Computed properties of AgGeF6 (P-1)

This crystal was derived from AgSnF6 (P-1) by replacing Sn by Ge.

GPAW relaxed the cell in PBE, with GPAW's PBE PAW data sets, plane waves to 600 eV, Gaussian smearing of 0.1 eV. A copy was also relaxed with the machine-learned potential SevenNet-l3i5.

Computing times, on virtual CPUs of a shared server
Method | k-points | One run
PBE (GPAW) | 8×8×7 | 3.4 min on 8 CPUs
r2SCAN (VASP) | 8×8×7 | not given
SevenNet-l3i5 | n/a | under 1 s on 1 CPU
One run is the wall time to compute the 8-atom cell from scratch, at fixed geometry with those k-points, plus any analysis of its bands, orbitals and charges, which differs between methods.

The density of states is a broadened average over interpolated bands, and can be 20% or more from the value at the Fermi level itself. A review of the runs doubts the density of states from WC (SIESTA), as the average over energy may be far from the value at the Fermi level itself, and can even change the other way.

Triclinic, P-1 (No. 2), with a = 5.094 Å, b = 5.382 Å, c = 5.500 Å, α = 116.6°, β = 90.1°, γ = 117.2°
F 2i (0.163, 0.610, 0.300), 2i (0.398, 0.144, 0.283), 2i (0.287, 0.146, 0.749)
Ag 1a (0, 0, 0)
Ge 1f (1/2, 0, 1/2)

Property | PBE | SevenNet-l3i5
Formation energy (eV/atom) | −1.890 | −1.968
Volume per atom (Å³) | 14.47 | 14.27
Bulk modulus (GPa) | n/a | 22
Density of states at E_F (states/eV per atom) | 0.62 | n/a
Shear modulus (GPa) | n/a | 12
Debye temperature from elasticity (K) | n/a | 229
Highest phonon at Γ (cm⁻¹) | n/a | 581

It has no band gap in PBE, and the states at the Fermi level are mainly Ag d and F p. Local-orbital WC in the program SIESTA disagrees on the volume per atom, giving 12.56 Å³.

At 0 K, local-orbital WC in the program SIESTA finds no imaginary vibration at the zone centre.